Relaxed structures: CaY

A uniaxial stress strained CaY along [110]. Positive strain is tensile. The atoms and the rest of the lattice relaxed, so that the only stress is the imposed one.

CaY (Pm-3m), relaxed in vdW-DF-cx (VASP):
{"group": "Pm-3m", "cell": {"a": 4.087}, "sites": [["Ca", "1b", 0.5, 0.5, 0.5], ["Y", "1a", 0, 0, 0]]}

CaY (Pm-3m), relaxed in r2SCAN (VASP):
{"group": "Pm-3m", "cell": {"a": 4.172}, "sites": [["Ca", "1b", 0.5, 0.5, 0.5], ["Y", "1a", 0, 0, 0]]}

CaY (Pm-3m), -1% uniaxial strain along [110], relaxed in PBE (GPAW):
{"group": "Cmmm", "cell": {"a": 5.808, "b": 5.839, "c": 4.198}, "sites": [["Ca", "2c", 0, 0.5, 0.5], ["Y", "2a", 0, 0, 0]]}

CaY (Pm-3m), -1% uniaxial strain along [110], relaxed in vdW-DF-cx (VASP):
{"group": "Cmmm", "cell": {"a": 5.722, "b": 5.759, "c": 4.129}, "sites": [["Ca", "2c", 0, 0.5, 0.5], ["Y", "2a", 0, 0, 0]]}

CaY (Pm-3m), -2% uniaxial strain along [110], relaxed in PBE (GPAW):
{"group": "Cmmm", "cell": {"a": 5.749, "b": 5.81, "c": 4.253}, "sites": [["Ca", "2c", 0, 0.5, 0.5], ["Y", "2a", 0, 0, 0]]}

CaY (Pm-3m), -2% uniaxial strain along [110], relaxed in vdW-DF-cx (VASP):
{"group": "Cmmm", "cell": {"a": 5.665, "b": 5.738, "c": 4.174}, "sites": [["Ca", "2c", 0, 0.5, 0.5], ["Y", "2a", 0, 0, 0]]}

CaY (Pm-3m), -3% uniaxial strain along [110], relaxed in PBE (GPAW):
{"group": "Cmmm", "cell": {"a": 5.691, "b": 5.78, "c": 4.312}, "sites": [["Ca", "2c", 0, 0.5, 0.5], ["Y", "2a", 0, 0, 0]]}

CaY (Pm-3m), -3% uniaxial strain along [110], relaxed in vdW-DF-cx (VASP):
{"group": "Cmmm", "cell": {"a": 5.607, "b": 5.715, "c": 4.224}, "sites": [["Ca", "2c", 0, 0.5, 0.5], ["Y", "2a", 0, 0, 0]]}

CaY (Pm-3m), -3% uniaxial strain along [110], relaxed in r2SCAN (VASP):
{"group": "Cmmm", "cell": {"a": 5.723, "b": 5.853, "c": 4.297}, "sites": [["Ca", "2c", 0, 0.5, 0.5], ["Y", "2a", 0, 0, 0]]}

CaY (Pm-3m), -3% uniaxial strain along [110], other dimensions held, relaxed in PBE (GPAW):
{"group": "Cmmm", "cell": {"a": 5.691, "b": 5.867, "c": 4.148}, "sites": [["Ca", "2c", 0, 0.5, 0.5], ["Y", "2a", 0, 0, 0]]}

CaY (Pm-3m), -3% uniaxial strain along [110], other dimensions held, relaxed in vdW-DF-cx (VASP):
{"group": "Cmmm", "cell": {"a": 5.607, "b": 5.78, "c": 4.087}, "sites": [["Ca", "2c", 0, 0.5, 0.5], ["Y", "2a", 0, 0, 0]]}
